Relaxed structures: ScOI

Biaxial strain was applied to ScOI in the (100) plane. Positive strain is tensile. The atoms and the rest of the lattice relaxed, so that the only stress is the imposed one.

ScOI (C2/m), relaxed in HSE06+D3 (VASP):
{"group": "C2/m", "cell": {"a": 19.708, "b": 3.852, "c": 7.196, "beta": 93.46}, "sites": [["I", "4i", 0.0864, 0, 0.8444], ["I", "4i", 0.105, 0.5, 0.3513], ["O", "4i", 0.2447, 0.5, 0.1203], ["O", "4i", 0.2448, 0.5, 0.6279], ["Sc", "4i", 0.2007, 0, 0.1176], ["Sc", "4i", 0.2021, 0, 0.616]]}

ScOI (C2/m), -1% biaxial strain in the (100) plane, relaxed in HSE06+D3 (VASP):
{"group": "C2/m", "cell": {"a": 19.817, "b": 3.814, "c": 7.125, "beta": 93.61}, "sites": [["I", "4i", 0.0861, 0, 0.8435], ["I", "4i", 0.105, 0.5, 0.3497], ["O", "4i", 0.2445, 0.5, 0.6273], ["O", "4i", 0.2449, 0.5, 0.1209], ["Sc", "4i", 0.2004, 0, 0.1174], ["Sc", "4i", 0.2013, 0, 0.6149]]}

ScOI (C2/m), -1% biaxial strain in the (100) plane, relaxed in rVV10 (our DFT code):
{"group": "C2/m", "cell": {"a": 19.402, "b": 3.853, "c": 7.195, "beta": 93.51}, "sites": [["I", "4i", 0.0814, 0, 0.844], ["I", "4i", 0.0996, 0.5, 0.3511], ["O", "4i", 0.2443, 0.5, 0.1206], ["O", "4i", 0.2443, 0.5, 0.6275], ["Sc", "4i", 0.1989, 0, 0.1174], ["Sc", "4i", 0.1998, 0, 0.6154]]}

ScOI (C2/m), -1% biaxial strain in the (100) plane, relaxed in r2SCAN+D3(BJ) (our DFT code):
{"group": "C2/m", "cell": {"a": 19.467, "b": 3.813, "c": 7.12, "beta": 93.65}, "sites": [["I", "4i", 0.0834, 0, 0.8429], ["I", "4i", 0.1024, 0.5, 0.3497], ["O", "4i", 0.2444, 0.5, 0.6275], ["O", "4i", 0.2447, 0.5, 0.1206], ["Sc", "4i", 0.1995, 0, 0.1173], ["Sc", "4i", 0.2005, 0, 0.6149]]}

ScOI (C2/m), -2% biaxial strain in the (100) plane, relaxed in HSE06+D3 (VASP):
{"group": "C2/m", "cell": {"a": 19.921, "b": 3.775, "c": 7.053, "beta": 93.85}, "sites": [["I", "4i", 0.0857, 0, 0.8418], ["I", "4i", 0.1049, 0.5, 0.3476], ["O", "4i", 0.2443, 0.5, 0.6268], ["O", "4i", 0.2451, 0.5, 0.1213], ["Sc", "4i", 0.2001, 0, 0.117], ["Sc", "4i", 0.2005, 0, 0.6136]]}

ScOI (C2/m), -2% biaxial strain in the (100) plane, relaxed in rVV10 (our DFT code):
{"group": "C2/m", "cell": {"a": 19.521, "b": 3.814, "c": 7.123, "beta": 93.58}, "sites": [["I", "4i", 0.0811, 0, 0.8435], ["I", "4i", 0.0997, 0.5, 0.3499], ["O", "4i", 0.244, 0.5, 0.627], ["O", "4i", 0.2445, 0.5, 0.1211], ["Sc", "4i", 0.1986, 0, 0.1174], ["Sc", "4i", 0.1991, 0, 0.6146]]}

ScOI (C2/m), -2% biaxial strain in the (100) plane, relaxed in r2SCAN+D3(BJ) (our DFT code):
{"group": "C2/m", "cell": {"a": 19.573, "b": 3.775, "c": 7.048, "beta": 93.79}, "sites": [["I", "4i", 0.083, 0, 0.842], ["I", "4i", 0.1024, 0.5, 0.3482], ["O", "4i", 0.2442, 0.5, 0.627], ["O", "4i", 0.2449, 0.5, 0.1211], ["Sc", "4i", 0.1992, 0, 0.1171], ["Sc", "4i", 0.1997, 0, 0.6138]]}

ScOI (C2/m), -3% biaxial strain in the (100) plane, relaxed in HSE06+D3 (VASP):
{"group": "C2/m", "cell": {"a": 20.014, "b": 3.737, "c": 6.981, "beta": 94.11}, "sites": [["I", "4i", 0.0853, 0, 0.8397], ["I", "4i", 0.1049, 0.5, 0.3452], ["O", "4i", 0.244, 0.5, 0.6263], ["O", "4i", 0.2452, 0.5, 0.1216], ["Sc", "4i", 0.1997, 0, 0.1164], ["Sc", "4i", 0.1998, 0, 0.6124]]}

ScOI (C2/m), -3% biaxial strain in the (100) plane, relaxed in rVV10 (our DFT code):
{"group": "C2/m", "cell": {"a": 19.637, "b": 3.775, "c": 7.05, "beta": 93.69}, "sites": [["I", "4i", 0.0809, 0, 0.8426], ["I", "4i", 0.0998, 0.5, 0.3485], ["O", "4i", 0.2437, 0.5, 0.6266], ["O", "4i", 0.2446, 0.5, 0.1215], ["Sc", "4i", 0.1982, 0, 0.1172], ["Sc", "4i", 0.1984, 0, 0.6137]]}

ScOI (C2/m), -3% biaxial strain in the (100) plane, relaxed in r2SCAN+D3(BJ) (our DFT code):
{"group": "C2/m", "cell": {"a": 19.679, "b": 3.736, "c": 6.976, "beta": 93.99}, "sites": [["I", "4i", 0.0827, 0, 0.8404], ["I", "4i", 0.1024, 0.5, 0.3462], ["O", "4i", 0.2439, 0.5, 0.6265], ["O", "4i", 0.245, 0.5, 0.1215], ["Sc", "4i", 0.1989, 0, 0.1166], ["Sc", "4i", 0.199, 0, 0.6127]]}

ScOI (C2/m), -3% biaxial strain in the (100) plane, other dimensions held, relaxed in HSE06+D3 (VASP):
{"group": "C2/m", "cell": {"a": 19.707, "b": 3.737, "c": 6.981, "beta": 93.35}, "sites": [["I", "4i", 0.0832, 0, 0.8451], ["I", "4i", 0.1029, 0.5, 0.3504], ["O", "4i", 0.2439, 0.5, 0.6266], ["O", "4i", 0.2451, 0.5, 0.1217], ["Sc", "4i", 0.199, 0, 0.1183], ["Sc", "4i", 0.1992, 0, 0.6142]]}

ScOI (C2/m), -3% biaxial strain in the (100) plane, other dimensions held, relaxed in rVV10 (our DFT code):
{"group": "C2/m", "cell": {"a": 19.279, "b": 3.775, "c": 7.05, "beta": 93.31}, "sites": [["I", "4i", 0.0788, 0, 0.8447], ["I", "4i", 0.0976, 0.5, 0.3513], ["O", "4i", 0.2436, 0.5, 0.6269], ["O", "4i", 0.2443, 0.5, 0.1214], ["Sc", "4i", 0.1974, 0, 0.1181], ["Sc", "4i", 0.1977, 0, 0.6146]]}

ScOI (C2/m), -3% biaxial strain in the (100) plane, other dimensions held, relaxed in r2SCAN+D3(BJ) (our DFT code):
{"group": "C2/m", "cell": {"a": 19.36, "b": 3.736, "c": 6.976, "beta": 93.41}, "sites": [["I", "4i", 0.0807, 0, 0.8441], ["I", "4i", 0.1004, 0.5, 0.3502], ["O", "4i", 0.2438, 0.5, 0.6268], ["O", "4i", 0.2448, 0.5, 0.1215], ["Sc", "4i", 0.1981, 0, 0.118], ["Sc", "4i", 0.1984, 0, 0.6141]]}
